Relaxed structures: Pd2Au3Cu

In Pd2Au3Cu, one Pd atom in 12 (site 1 of 3) was replaced by Co, Ag or Cd. All runs used one cell of 36 atoms, in which the atoms and the lattice relaxed.

Pd2Au3Cu (C2/m), relaxed in r2SCAN:
{"group": "C2/m", "cell": {"a": 4.09, "b": 12.297, "c": 7.47, "beta": 90.06}, "sites": [["Au", "4i", 0.0001, 0.5, 0.2539], ["Au", "8j", 0.0001, 0.1696, 0.2619], ["Cu", "4h", 0, 0.3363, 0.5], ["Pd", "2a", 0, 0, 0], ["Pd", "2c", 0, 0, 0.5], ["Pd", "4g", 0, 0.3328, 0]]}

Pd2Au3Cu (C2/m), relaxed in PBEsol:
{"group": "C2/m", "cell": {"a": 4.002, "b": 12.04, "c": 7.588, "beta": 90.05}, "sites": [["Au", "4i", 0.0002, 0.5, 0.2538], ["Au", "8j", 0, 0.1689, 0.2605], ["Cu", "4h", 0, 0.3352, 0.5], ["Pd", "2a", 0, 0, 0], ["Pd", "2c", 0, 0, 0.5], ["Pd", "4g", 0, 0.3328, 0]]}

Pd2Au3Cu (C2/m), relaxed in HSE06:
{"group": "C2/m", "cell": {"a": 4.087, "b": 12.261, "c": 7.548, "beta": 90.01}, "sites": [["Au", "4i", 0.0001, 0.5, 0.747], ["Au", "8j", 0.0001, 0.1689, 0.7407], ["Cu", "4h", 0, 0.336, 0.5], ["Pd", "2a", 0, 0, 0], ["Pd", "2c", 0, 0, 0.5], ["Pd", "4g", 0, 0.3327, 0]]}

Co substituting for Pd (site 1 of 3) in Pd2Au3Cu (C2/m), 1 in 12, spin-polarized, relaxed in r2SCAN:
{"group": "C2/m", "cell": {"a": 12.031, "b": 12.155, "c": 8.651, "beta": 117.47}, "sites": [["Au", "4i", 0.0803, 0, 0.7475], ["Au", "4i", 0.0843, 0.5, 0.2531], ["Au", "4i", 0.249, 0, 0.2522], ["Au", "8j", 0.0806, 0.3312, 0.7402], ["Au", "8j", 0.0873, 0.1689, 0.2617], ["Au", "8j", 0.2462, 0.1694, 0.7398], ["Co", "2a", 0, 0, 0], ["Cu", "4h", 0, 0.1657, 0.5], ["Cu", "8j", 0.1663, 0.3357, 0.4998], ["Pd", "2d", 0, 0.5, 0.5], ["Pd", "4g", 0, 0.333, 0], ["Pd", "4i", 0.1669, 0, 0.5017], ["Pd", "4i", 0.1681, 0.5, 0.0006], ["Pd", "8j", 0.163, 0.1645, 0.9998]]}

Co substituting for Pd (site 1 of 3) in Pd2Au3Cu (C2/m), 1 in 12, spin-polarized, relaxed in PBEsol:
{"group": "C2/m", "cell": {"a": 11.917, "b": 12.025, "c": 8.586, "beta": 117.51}, "sites": [["Au", "4i", 0.0808, 0, 0.7494], ["Au", "4i", 0.0846, 0.5, 0.2536], ["Au", "4i", 0.2485, 0, 0.2516], ["Au", "8j", 0.0805, 0.3312, 0.7403], ["Au", "8j", 0.0866, 0.168, 0.2596], ["Au", "8j", 0.2466, 0.1691, 0.7407], ["Co", "2a", 0, 0, 0], ["Cu", "4h", 0, 0.1651, 0.5], ["Cu", "8j", 0.1667, 0.335, 0.4998], ["Pd", "2d", 0, 0.5, 0.5], ["Pd", "4g", 0, 0.333, 0], ["Pd", "4i", 0.1663, 0, 0.5019], ["Pd", "4i", 0.1672, 0.5, 0], ["Pd", "8j", 0.1639, 0.1649, 0.9999]]}

Ag substituting for Pd (site 1 of 3) in Pd2Au3Cu (C2/m), 1 in 12, relaxed in r2SCAN:
{"group": "C2/m", "cell": {"a": 12.273, "b": 12.326, "c": 8.525, "beta": 118.65}, "sites": [["Ag", "2a", 0, 0, 0], ["Au", "4i", 0.0816, 0, 0.7425], ["Au", "4i", 0.0839, 0.5, 0.2526], ["Au", "4i", 0.2473, 0.5, 0.7458], ["Au", "8j", 0.0798, 0.3308, 0.7391], ["Au", "8j", 0.0884, 0.1711, 0.2647], ["Au", "8j", 0.2457, 0.1697, 0.7375], ["Cu", "4h", 0, 0.1649, 0.5], ["Cu", "8j", 0.1659, 0.3374, 0.5001], ["Pd", "2d", 0, 0.5, 0.5], ["Pd", "4g", 0, 0.3325, 0], ["Pd", "4i", 0.1678, 0, 0.499], ["Pd", "4i", 0.1678, 0.5, 0.0015], ["Pd", "8j", 0.1662, 0.167, 0.9993]]}

Ag substituting for Pd (site 1 of 3) in Pd2Au3Cu (C2/m), 1 in 12, relaxed in PBEsol:
{"group": "C2/m", "cell": {"a": 12.015, "b": 12.072, "c": 8.578, "beta": 117.8}, "sites": [["Ag", "2a", 0, 0, 0], ["Au", "4i", 0.0818, 0, 0.7435], ["Au", "4i", 0.0841, 0.5, 0.2527], ["Au", "4i", 0.2476, 0.5, 0.7458], ["Au", "8j", 0.0802, 0.3313, 0.7401], ["Au", "8j", 0.0876, 0.1701, 0.2625], ["Au", "8j", 0.2464, 0.1689, 0.7391], ["Cu", "4h", 0, 0.1656, 0.5], ["Cu", "8j", 0.1661, 0.336, 0.5001], ["Pd", "2d", 0, 0.5, 0.5], ["Pd", "4g", 0, 0.3326, 0], ["Pd", "4i", 0.1675, 0, 0.4992], ["Pd", "4i", 0.1676, 0.5, 0.0009], ["Pd", "8j", 0.1666, 0.1672, 0.9995]]}

Cd substituting for Pd (site 1 of 3) in Pd2Au3Cu (C2/m), 1 in 12, relaxed in r2SCAN:
{"group": "C2/m", "cell": {"a": 12.152, "b": 12.212, "c": 8.64, "beta": 117.78}, "sites": [["Au", "4i", 0.0812, 0, 0.7402], ["Au", "4i", 0.0836, 0.5, 0.2523], ["Au", "4i", 0.2464, 0.5, 0.7452], ["Au", "8j", 0.0805, 0.3312, 0.7404], ["Au", "8j", 0.0889, 0.1718, 0.266], ["Au", "8j", 0.2459, 0.1693, 0.7382], ["Cd", "2a", 0, 0, 0], ["Cu", "4h", 0, 0.1664, 0.5], ["Cu", "8j", 0.1655, 0.3372, 0.5002], ["Pd", "2d", 0, 0.5, 0.5], ["Pd", "4g", 0, 0.3326, 0], ["Pd", "4i", 0.1684, 0.5, 0.0021], ["Pd", "4i", 0.1686, 0, 0.4991], ["Pd", "8j", 0.1652, 0.1663, 0.999]]}

Cd substituting for Pd (site 1 of 3) in Pd2Au3Cu (C2/m), 1 in 12, relaxed in PBEsol:
{"group": "C2/m", "cell": {"a": 12.006, "b": 12.072, "c": 8.597, "beta": 117.6}, "sites": [["Au", "4i", 0.0813, 0, 0.7407], ["Au", "4i", 0.0836, 0.5, 0.2521], ["Au", "4i", 0.2466, 0.5, 0.7452], ["Au", "8j", 0.0806, 0.3315, 0.7411], ["Au", "8j", 0.0884, 0.1712, 0.2646], ["Au", "8j", 0.2463, 0.169, 0.7391], ["Cd", "2a", 0, 0, 0], ["Cu", "4h", 0, 0.1666, 0.5], ["Cu", "8j", 0.1655, 0.3366, 0.5001], ["Pd", "2d", 0, 0.5, 0.5], ["Pd", "4g", 0, 0.3326, 0], ["Pd", "4i", 0.1683, 0.5, 0.0018], ["Pd", "4i", 0.1685, 0, 0.4993], ["Pd", "8j", 0.1658, 0.1666, 0.9991]]}

Cd substituting for Pd (site 1 of 3) in Pd2Au3Cu (C2/m), 1 in 12, relaxed in HSE06:
{"group": "C2/m", "cell": {"a": 12.122, "b": 12.198, "c": 8.705, "beta": 117.39}, "sites": [["Au", "4i", 0.0817, 0, 0.7414], ["Au", "4i", 0.0835, 0.5, 0.2517], ["Au", "4i", 0.2465, 0.5, 0.7454], ["Au", "8j", 0.0812, 0.3317, 0.7426], ["Au", "8j", 0.088, 0.1713, 0.2635], ["Au", "8j", 0.2468, 0.1687, 0.7407], ["Cd", "2a", 0, 0, 0], ["Cu", "4h", 0, 0.1665, 0.5], ["Cu", "8j", 0.1655, 0.3369, 0.5], ["Pd", "2d", 0, 0.5, 0.5], ["Pd", "4g", 0, 0.3328, 0], ["Pd", "4i", 0.1682, 0.5, 0.0017], ["Pd", "4i", 0.1683, 0, 0.499], ["Pd", "8j", 0.1652, 0.166, 0.9993]]}
